Relaxed structures: VNbO4

One point defect at a time was put into VNbO4: O vacancy (next to 1 Nb and 2 V); V vacancy. The perfect cell has 24 atoms. Its lattice was held, and the atoms relaxed.

A neutral O vacancy (next to 1 Nb and 2 V) in VNbO4 (Pmma), 24-atom cell, spin-polarized, relaxed in PBE:
{"group": "Cmm2", "cell": {"a": 7.944, "b": 12.305, "c": 8.799}, "sites": [["Nb", "2a", 0, 0, 0.1277], ["Nb", "2b", 0, 0.5, 0.129], ["Nb", "4e", 0, 0.2512, 0.8742], ["O", "2b", 0, 0.5, 0.3485], ["O", "4c", 0.25, 0.25, 0.8308], ["O", "4d", 0.2466, 0, 0.1692], ["O", "4e", 0, 0.1279, 0.0071], ["O", "4e", 0, 0.2596, 0.6541], ["O", "4e", 0, 0.3756, 0.0013], ["O", "8f", 0.2318, 0.1236, 0.495], ["V", "4c", 0.25, 0.25, 0.602], ["V", "4d", 0.2466, 0.5, 0.3957]]}

A neutral V vacancy in VNbO4 (Pmma), 24-atom cell, spin-polarized, relaxed in PBE:
{"group": "Cmm2", "cell": {"a": 7.944, "b": 12.305, "c": 8.799}, "sites": [["Nb", "4c", 0.25, 0.25, 0.8821], ["Nb", "4d", 0.241, 0.5, 0.1354], ["O", "2a", 0, 0, 0.1659], ["O", "2b", 0, 0.5, 0.1248], ["O", "4c", 0.25, 0.25, 0.6602], ["O", "4d", 0.2394, 0, 0.3425], ["O", "4e", 0, 0.1172, 0.4999], ["O", "4e", 0, 0.2581, 0.8337], ["O", "4e", 0, 0.3451, 0.4865], ["O", "8f", 0.2392, 0.1294, 0.0098], ["V", "2a", 0, 0, 0.3898], ["V", "4e", 0, 0.2467, 0.6014]]}
